Relaxed structures: Zr2TiSn

In Zr2TiSn, one Zr atom in 16 was replaced by Hf or Ta. All runs used one cell of 32 atoms, in which the atoms and the lattice relaxed.

Hf substituting for Zr in Zr2TiSn (P4/mmm), 1 in 16, relaxed in r2SCAN:
{"group": "Fmmm", "cell": {"a": 8.878, "b": 17.311, "c": 17.341}, "sites": [["Hf", "4a", 0, 0, 0], ["Sn", "16k", 0.25, 0.1249, 0.25], ["Sn", "16o", 0.2488, 0.1247, 0], ["Ti", "16j", 0.25, 0.25, 0.1249], ["Ti", "16n", 0.2484, 0, 0.1245], ["Zr", "4b", 0, 0, 0.5], ["Zr", "8c", 0, 0.25, 0.25], ["Zr", "8h", 0, 0.2493, 0.5], ["Zr", "8i", 0, 0, 0.2507], ["Zr", "16m", 0, 0.1247, 0.125], ["Zr", "16m", 0, 0.1248, 0.3754]]}

Hf substituting for Zr in Zr2TiSn (P4/mmm), 1 in 16, relaxed in PBEsol:
{"group": "Fmmm", "cell": {"a": 9.043, "b": 16.761, "c": 16.93}, "sites": [["Hf", "4a", 0, 0, 0], ["Sn", "16k", 0.25, 0.125, 0.25], ["Sn", "16o", 0.249, 0.1248, 0], ["Ti", "16j", 0.25, 0.25, 0.1248], ["Ti", "16n", 0.249, 0, 0.1247], ["Zr", "4b", 0, 0, 0.5], ["Zr", "8c", 0, 0.25, 0.25], ["Zr", "8h", 0, 0.2493, 0.5], ["Zr", "8i", 0, 0, 0.2504], ["Zr", "16m", 0, 0.1248, 0.3753], ["Zr", "16m", 0, 0.1249, 0.1251]]}

Ta substituting for Zr in Zr2TiSn (P4/mmm), 1 in 16, relaxed in r2SCAN:
{"group": "Fmmm", "cell": {"a": 8.998, "b": 17.067, "c": 17.211}, "sites": [["Sn", "16j", 0.25, 0.25, 0.1246], ["Sn", "16n", 0.2484, 0, 0.3758], ["Ta", "4b", 0, 0, 0.5], ["Ti", "16k", 0.25, 0.124, 0.25], ["Ti", "16o", 0.2441, 0.1219, 0.5], ["Zr", "4a", 0, 0, 0], ["Zr", "8c", 0, 0.25, 0.25], ["Zr", "8h", 0, 0.2484, 0], ["Zr", "8i", 0, 0, 0.249], ["Zr", "16m", 0, 0.1225, 0.3768], ["Zr", "16m", 0, 0.1234, 0.1246]]}

Ta substituting for Zr in Zr2TiSn (P4/mmm), 1 in 16, relaxed in PBEsol:
{"group": "Fmmm", "cell": {"a": 9.151, "b": 16.402, "c": 16.955}, "sites": [["Sn", "16j", 0.25, 0.25, 0.1246], ["Sn", "16n", 0.2488, 0, 0.3755], ["Ta", "4b", 0, 0, 0.5], ["Ti", "16k", 0.25, 0.1246, 0.25], ["Ti", "16o", 0.2458, 0.1224, 0.5], ["Zr", "4a", 0, 0, 0], ["Zr", "8c", 0, 0.25, 0.25], ["Zr", "8h", 0, 0.2487, 0], ["Zr", "8i", 0, 0, 0.2489], ["Zr", "16m", 0, 0.1228, 0.377], ["Zr", "16m", 0, 0.1242, 0.1248]]}
